Relaxed structures: Bi4As

In Bi4As, every Bi atom was replaced by P, Sn or Pb. Each began in the structure of Bi4As, and the atoms and the lattice relaxed within its symmetry.

Bi4As (I4/mmm), unstable to distortion according to a learned potential, relaxed in PBE (Quantum ESPRESSO):
{"group": "I4/mmm", "cell": {"a": 3.824, "c": 20.12}, "sites": [["As", "2a", 0, 0, 0], ["Bi", "4e", 0, 0, 0.2014], ["Bi", "4e", 0, 0, 0.4173]]}

Sn4As (I4/mmm), unstable to distortion according to a learned potential, relaxed in PBE (Quantum ESPRESSO) (doubtful):
{"group": "I4/mmm", "cell": {"a": 3.61, "c": 20.205}, "sites": [["As", "2a", 0, 0, 0], ["Sn", "4e", 0, 0, 0.1987], ["Sn", "4e", 0, 0, 0.4167]]}

Sn4As (I4/mmm), held on the lattice of Bi4As, relaxed in PBE (Quantum ESPRESSO) (doubtful):
{"group": "I4/mmm", "cell": {"a": 3.826, "c": 20.113}, "sites": [["As", "2a", 0, 0, 0], ["Sn", "4e", 0, 0, 0.2017], ["Sn", "4e", 0, 0, 0.4186]]}
